Relaxed structures: LaYGa2O6

Hydrostatic pressure was applied to LaYGa2O6. The atoms and the lattice relaxed at each pressure.

LaYGa2O6 (P4/mmm), at 3 GPa, relaxed in PBEsol (VASP):
{"group": "P4/mmm", "cell": {"a": 3.811, "c": 7.615}, "sites": [["Ga", "2g", 0, 0, 0.2469], ["La", "1d", 0.5, 0.5, 0.5], ["O", "1a", 0, 0, 0], ["O", "1b", 0, 0, 0.5], ["O", "4i", 0, 0.5, 0.2431], ["Y", "1c", 0.5, 0.5, 0]]}

LaYGa2O6 (P4/mmm), at 9 GPa, relaxed in PBEsol (VASP):
{"group": "P4/mmm", "cell": {"a": 3.777, "c": 7.547}, "sites": [["Ga", "2g", 0, 0, 0.247], ["La", "1d", 0.5, 0.5, 0.5], ["O", "1a", 0, 0, 0], ["O", "1b", 0, 0, 0.5], ["O", "4i", 0, 0.5, 0.2429], ["Y", "1c", 0.5, 0.5, 0]]}
